Computed properties of Y2Ag4GaSi3 (Amm2)

Y2Ag4GaSi3 was derived from YAg2Si2 (I4/mmm) by replacing 25% of the Si by Ga in an ordered pattern.

We optimised the atoms and lattice with plane-wave r2SCAN, keeping the symmetry. For comparison we relaxed it with the hybrid HSEsol, PBEsol and the machine-learned potential MACE-MPA-0.

Computing times, on virtual CPUs of a shared AMD EPYC server
Method | k-points | One run
r2SCAN | 9×8×9 | 4.1 min on 1 CPU
PBEsol | 9×8×9 | 2.7 min on 1 CPU
r2SCAN (second run) | 9×8×9 | 2.1 min on 1 CPU
HSEsol | 9×8×9 | 2 min on 16 CPUs
MACE-MPA-0 | n/a | under 1 s on 1 CPU
One run is the wall time to compute the 10-atom cell from scratch, at fixed geometry with those k-points, plus any analysis of its bands, orbitals and charges, which differs between methods.

HSEsol tends to make a metal's bands too wide and its moments too large, so a GGA is often nearer to measurement. HSEsol is HSE06's screened hybrid on PBEsol in place of PBE. The density of states is a broadened average over interpolated bands, and can be 20% or more from the value at the Fermi level itself.

data_Y2Ag4GaSi3
_symmetry_space_group_name_H-M 'Amm2'
_symmetry_Int_Tables_number 38
_cell_length_a 5.859
_cell_length_b 5.866
_cell_length_c 10.839
_cell_angle_alpha 90
_cell_angle_beta 90
_cell_angle_gamma 90
loop_
_atom_site_label
_atom_site_fract_x
_atom_site_fract_y
_atom_site_fract_z
Ga1 0.5 0 0.8923
Si1 0 0 0.3947
Si2 0 0 0.6061
Si3 0.5 0 0.1075
Y1 0 0 0.001
Y2 0.5 0 0.5035
Ag1 0.2474 0.2479 0.2487

Formation energy (eV/atom): r2SCAN gives −0.431, PBEsol gives −0.478, MACE-MPA-0 gives −0.403
Volume per atom (Å³): r2SCAN gives 18.63, HSEsol gives 18.17, PBEsol gives 18.11, MACE-MPA-0 gives 19.06
Bulk modulus (GPa): MACE-MPA-0 gives 88
Density of states within 0.4 eV of E_F (states/eV per atom): r2SCAN gives 0.25, HSEsol gives 0.22, PBEsol gives 0.27

It has no band gap in r2SCAN. It has none in HSEsol either.

At 0 K, r2SCAN finds no imaginary vibration at the zone centre. Its r2SCAN energy of mixing from YAg2Si2 and YAg2Ga2 in the I4/mmm structure is −9 meV/atom.